Relaxed structures: Ti2GeSi3

In Ti2GeSi3, a fraction x of the Ti atoms was replaced by Ta. Every composition used one cell of 12 atoms with 4 of these sites, and the atoms and the lattice relaxed.

Ta2GeSi3 (C2), relaxed in PBE:
{"group": "C2", "cell": {"a": 4.85, "b": 8.641, "c": 4.986, "beta": 119.06}, "sites": [["Ge", "2b", 0, 0.5971, 0.5], ["Si", "2a", 0, 0.152, 0], ["Si", "2a", 0, 0.8509, 0], ["Si", "2b", 0, 0.9014, 0.5], ["Ta", "2a", 0, 0.4975, 0], ["Ta", "2b", 0, 0.2512, 0.5]]}
